Crystal record: LaZn3Si (I4mm)

This crystal was built from LaZn3Al (I4mm) by replacing Al by Si.

How was it computed?
We optimised the atoms and lattice with plane-wave r2SCAN in our DFT code, keeping the symmetry. For comparison we relaxed it with the hybrid HSE06 (our DFT code).

Computing times, on virtual CPUs of a shared AMD EPYC server
Method | k-points | One run
r2SCAN (our DFT code) | 9×9×9 | 43 s on 1 CPU
r2SCAN+rVV10 (VASP) | 9×9×9 | not given
HSE06 (our DFT code) | 7×7×7 | 44 s on 4 CPUs
HISS+SOC (our DFT code) | 7×7×7 | 2.3 min on 12 CPUs
One run is the wall time to compute the 5-atom cell from scratch, at fixed geometry with those k-points, plus any analysis of its bands, orbitals and charges, which differs between methods.

The plasma energy is the unscreened one, from the bands' slopes on the Fermi surface, which was sampled on a fine grid of its own, and not on the k-mesh. It is not the plasmon's energy, which is shifted by transitions between bands. Among metals that have been measured, Drude fits to optical data mostly come within 10% of such values for simple and noble metals. They are up to about 40% lower for transition metals and their compounds, and lower still for strongly correlated ones. The mean over directions is a root mean square, and can be far from the value in any one direction: here the values in the basal plane and along c differ by a factor of up to 1.5. The resistivity is only the part that phonons cause in a perfect, ordered crystal, by the Boltzmann equation with harmonic phonons and no thermal expansion. In tests, half of 74 compounds measured 1.1 to 2 times r2SCAN's value, or 1.2 to 2.1 times PBEsol's, in part from their defects. A quarter measured more, carbides often several times as much, and a few about a third less than was computed. The mean over directions is the inverse of the mean conductivity, and is near a polycrystal's value. HSE06 tends to make a metal's bands too wide and its moments too large, so a GGA is often nearer to measurement.

Where are the atoms?
Tetragonal, I4mm (No. 107), with a = 4.198 Å, c = 10.637 Å
Si 2a (0, 0, 0.3880)
Zn 2a (0, 0, 0.6186), 4b (0, 1/2, 0.2508)
La 2a (0, 0, 0.9980)

What is known of its stability?
At 0 K, r2SCAN finds no imaginary vibration in a supercell of 135 atoms.

What does the calculation predict?
Formation energy (eV/atom): r2SCAN gives −0.503, HSE06 gives −0.498
Volume per atom (Å³): r2SCAN gives 18.75, HSE06 gives 19.11
Resistivity from phonons at 300 K (mean over directions), in μΩ cm: r2SCAN gives 23.9
Drude plasma energy (mean over directions), in eV: r2SCAN gives 3.91

It has no band gap in r2SCAN, and the states at the Fermi level are mainly La d and Zn p. It has none in HSE06 or HISS+SOC either.